Relaxed structures: CsCu2Br3

In CsCu2Br3, every Cu atom was replaced by Ag or Au. Each began in the structure of CsCu2Br3, and the atoms and the lattice relaxed within its symmetry.

CsAu2Br3 (Cmcm), unstable to distortion according to a learned potential, relaxed in PBEsol (VASP) (doubtful):
{"group": "Cmcm", "cell": {"a": 10.601, "b": 13.057, "c": 5.549}, "sites": [["Au", "8e", 0.2121, 0, 0], ["Br", "4c", 0, 0.1057, 0.25], ["Br", "8g", 0.2136, 0.3472, 0.25], ["Cs", "4c", 0, 0.2937, 0.75]]}

CsAu2Br3 (Cmcm), unstable to distortion according to a learned potential, relaxed in LDA (GPAW):
{"group": "Cmcm", "cell": {"a": 10.313, "b": 12.474, "c": 5.538}, "sites": [["Au", "8e", 0.212, 0, 0], ["Br", "4c", 0, 0.1079, 0.25], ["Br", "8g", 0.2067, 0.341, 0.25], ["Cs", "4c", 0, 0.3003, 0.75]]}
